Relaxed structures: Pb4Sn2STe5

In Pb4Sn2STe5, every Pb atom was replaced by Mg, Ge or Cd. Each began in the structure of Pb4Sn2STe5, and the atoms and the lattice relaxed within its symmetry.

Pb4Sn2STe5 (P3m1), relaxed in r2SCAN (our DFT code):
{"group": "P3m1", "cell": {"a": 4.513, "c": 22.273}, "sites": [["Pb", "1a", 0, 0, 0.249], ["Pb", "1a", 0, 0, 0.7329], ["Pb", "1b", "1/3", "2/3", 0.4241], ["Pb", "1c", "2/3", "1/3", 0.0741], ["S", "1b", "1/3", "2/3", 0.6699], ["Sn", "1b", "1/3", "2/3", 0.9043], ["Sn", "1c", "2/3", "1/3", 0.596], ["Te", "1a", 0, 0, 0.5187], ["Te", "1a", 0, 0, 0.9926], ["Te", "1b", "1/3", "2/3", 0.1679], ["Te", "1c", "2/3", "1/3", 0.3429], ["Te", "1c", "2/3", "1/3", 0.8278]]}

Pb4Sn2STe5 (P3m1), relaxed in TPSSh (VASP):
{"group": "P3m1", "cell": {"a": 4.509, "c": 22.062}, "sites": [["Pb", "1a", 0, 0, 0.252], ["Pb", "1a", 0, 0, 0.7347], ["Pb", "1b", "1/3", "2/3", 0.4275], ["Pb", "1c", "2/3", "1/3", 0.0767], ["S", "1b", "1/3", "2/3", 0.6658], ["Sn", "1b", "1/3", "2/3", 0.9059], ["Sn", "1c", "2/3", "1/3", 0.5993], ["Te", "1a", 0, 0, 0.517], ["Te", "1a", 0, 0, 0.9899], ["Te", "1b", "1/3", "2/3", 0.1656], ["Te", "1c", "2/3", "1/3", 0.3409], ["Te", "1c", "2/3", "1/3", 0.8246]]}

Pb4Sn2STe5 (P3m1), relaxed in LDA (CP2K):
{"group": "P3m1", "cell": {"a": 4.405, "c": 21.541}, "sites": [["Pb", "1a", 0, 0, 0.2526], ["Pb", "1a", 0, 0, 0.7354], ["Pb", "1b", "1/3", "2/3", 0.427], ["Pb", "1c", "2/3", "1/3", 0.0783], ["S", "1b", "1/3", "2/3", 0.6654], ["Sn", "1b", "1/3", "2/3", 0.907], ["Sn", "1c", "2/3", "1/3", 0.5991], ["Te", "1a", 0, 0, 0.5151], ["Te", "1a", 0, 0, 0.9909], ["Te", "1b", "1/3", "2/3", 0.1656], ["Te", "1c", "2/3", "1/3", 0.34], ["Te", "1c", "2/3", "1/3", 0.8237]]}

Mg4Sn2STe5 (P3m1), relaxed in LDA (CP2K):
{"group": "P3m1", "cell": {"a": 4.203, "c": 20.517}, "sites": [["Mg", "1a", 0, 0, 0.2517], ["Mg", "1a", 0, 0, 0.7348], ["Mg", "1b", "1/3", "2/3", 0.4168], ["Mg", "1c", "2/3", "1/3", 0.0865], ["S", "1b", "1/3", "2/3", 0.6733], ["Sn", "1b", "1/3", "2/3", 0.9116], ["Sn", "1c", "2/3", "1/3", 0.5935], ["Te", "1a", 0, 0, 0.0058], ["Te", "1a", 0, 0, 0.5007], ["Te", "1b", "1/3", "2/3", 0.1699], ["Te", "1c", "2/3", "1/3", 0.3362], ["Te", "1c", "2/3", "1/3", 0.8192]]}

Ge4Sn2STe5 (P3m1), relaxed in r2SCAN (our DFT code):
{"group": "P3m1", "cell": {"a": 4.216, "c": 22.173}, "sites": [["Ge", "1a", 0, 0, 0.2615], ["Ge", "1a", 0, 0, 0.7458], ["Ge", "1b", "1/3", "2/3", 0.4252], ["Ge", "1c", "2/3", "1/3", 0.0981], ["S", "1b", "1/3", "2/3", 0.6557], ["Sn", "1b", "1/3", "2/3", 0.9231], ["Sn", "1c", "2/3", "1/3", 0.5998], ["Te", "1a", 0, 0, 0.4902], ["Te", "1a", 0, 0, 0.9998], ["Te", "1b", "1/3", "2/3", 0.1631], ["Te", "1c", "2/3", "1/3", 0.3266], ["Te", "1c", "2/3", "1/3", 0.8112]]}

Ge4Sn2STe5 (P3m1), relaxed in TPSSh (VASP):
{"group": "P3m1", "cell": {"a": 4.201, "c": 21.326}, "sites": [["Ge", "1a", 0, 0, 0.2594], ["Ge", "1a", 0, 0, 0.7418], ["Ge", "1b", "1/3", "2/3", 0.4238], ["Ge", "1c", "2/3", "1/3", 0.0955], ["S", "1b", "1/3", "2/3", 0.6603], ["Sn", "1b", "1/3", "2/3", 0.9194], ["Sn", "1c", "2/3", "1/3", 0.5998], ["Te", "1a", 0, 0, 0.0016], ["Te", "1a", 0, 0, 0.4931], ["Te", "1b", "1/3", "2/3", 0.1648], ["Te", "1c", "2/3", "1/3", 0.3289], ["Te", "1c", "2/3", "1/3", 0.8116]]}

Ge4Sn2STe5 (P3m1), relaxed in LDA (CP2K):
{"group": "P3m1", "cell": {"a": 4.167, "c": 20.973}, "sites": [["Ge", "1a", 0, 0, 0.2589], ["Ge", "1a", 0, 0, 0.7413], ["Ge", "1b", "1/3", "2/3", 0.4239], ["Ge", "1c", "2/3", "1/3", 0.0942], ["S", "1b", "1/3", "2/3", 0.6611], ["Sn", "1b", "1/3", "2/3", 0.9184], ["Sn", "1c", "2/3", "1/3", 0.5997], ["Te", "1a", 0, 0, 0.0008], ["Te", "1a", 0, 0, 0.4946], ["Te", "1b", "1/3", "2/3", 0.165], ["Te", "1c", "2/3", "1/3", 0.3298], ["Te", "1c", "2/3", "1/3", 0.8122]]}

Cd4Sn2STe5 (P3m1), unstable to distortion according to a learned potential, relaxed in r2SCAN (our DFT code):
{"group": "P3m1", "cell": {"a": 4.306, "c": 20.938}, "sites": [["Cd", "1a", 0, 0, 0.252], ["Cd", "1a", 0, 0, 0.7349], ["Cd", "1b", "1/3", "2/3", 0.4171], ["Cd", "1c", "2/3", "1/3", 0.0871], ["S", "1b", "1/3", "2/3", 0.672], ["Sn", "1b", "1/3", "2/3", 0.9115], ["Sn", "1c", "2/3", "1/3", 0.5935], ["Te", "1a", 0, 0, 0.0015], ["Te", "1a", 0, 0, 0.5041], ["Te", "1b", "1/3", "2/3", 0.1679], ["Te", "1c", "2/3", "1/3", 0.3373], ["Te", "1c", "2/3", "1/3", 0.8212]]}

Cd4Sn2STe5 (P3m1), unstable to distortion according to a learned potential, relaxed in LDA (CP2K):
{"group": "P3m1", "cell": {"a": 4.224, "c": 20.56}, "sites": [["Cd", "1a", 0, 0, 0.2526], ["Cd", "1a", 0, 0, 0.7341], ["Cd", "1b", "1/3", "2/3", 0.4173], ["Cd", "1c", "2/3", "1/3", 0.0878], ["S", "1b", "1/3", "2/3", 0.6718], ["Sn", "1b", "1/3", "2/3", 0.9114], ["Sn", "1c", "2/3", "1/3", 0.5937], ["Te", "1a", 0, 0, 0.0005], ["Te", "1a", 0, 0, 0.5044], ["Te", "1b", "1/3", "2/3", 0.1675], ["Te", "1c", "2/3", "1/3", 0.3373], ["Te", "1c", "2/3", "1/3", 0.8215]]}

Cd4Sn2STe5 (P3m1), held on the lattice of Pb4Sn2STe5, relaxed in PBEsol (our DFT code):
{"group": "P3m1", "cell": {"a": 4.454, "c": 21.826}, "sites": [["Cd", "1a", 0, 0, 0.2382], ["Cd", "1a", 0, 0, 0.7229], ["Cd", "1b", "1/3", "2/3", 0.4006], ["Cd", "1c", "2/3", "1/3", 0.0784], ["S", "1b", "1/3", "2/3", 0.6868], ["Sn", "1b", "1/3", "2/3", 0.9135], ["Sn", "1c", "2/3", "1/3", 0.5862], ["Te", "1a", 0, 0, 0.0129], ["Te", "1a", 0, 0, 0.5094], ["Te", "1b", "1/3", "2/3", 0.1733], ["Te", "1c", "2/3", "1/3", 0.3412], ["Te", "1c", "2/3", "1/3", 0.8366]]}

Cd4Sn2STe5 (P3m1), held on the lattice of Pb4Sn2STe5, relaxed in r2SCAN (our DFT code):
{"group": "P3m1", "cell": {"a": 4.512, "c": 22.337}, "sites": [["Cd", "1a", 0, 0, 0.2324], ["Cd", "1a", 0, 0, 0.7161], ["Cd", "1b", "1/3", "2/3", 0.3999], ["Cd", "1c", "2/3", "1/3", 0.0665], ["S", "1b", "1/3", "2/3", 0.69], ["Sn", "1b", "1/3", "2/3", 0.906], ["Sn", "1c", "2/3", "1/3", 0.5862], ["Te", "1a", 0, 0, 0.0181], ["Te", "1a", 0, 0, 0.5152], ["Te", "1b", "1/3", "2/3", 0.1833], ["Te", "1c", "2/3", "1/3", 0.3509], ["Te", "1c", "2/3", "1/3", 0.8354]]}

Cd4Sn2STe5 (P3m1), held on the lattice of Pb4Sn2STe5, relaxed in LDA (CP2K):
{"group": "P3m1", "cell": {"a": 4.402, "c": 21.585}, "sites": [["Cd", "1a", 0, 0, 0.2431], ["Cd", "1a", 0, 0, 0.7277], ["Cd", "1b", "1/3", "2/3", 0.4051], ["Cd", "1c", "2/3", "1/3", 0.0824], ["S", "1b", "1/3", "2/3", 0.6831], ["Sn", "1b", "1/3", "2/3", 0.913], ["Sn", "1c", "2/3", "1/3", 0.5875], ["Te", "1a", 0, 0, 0.0086], ["Te", "1a", 0, 0, 0.5076], ["Te", "1b", "1/3", "2/3", 0.1704], ["Te", "1c", "2/3", "1/3", 0.3391], ["Te", "1c", "2/3", "1/3", 0.8325]]}
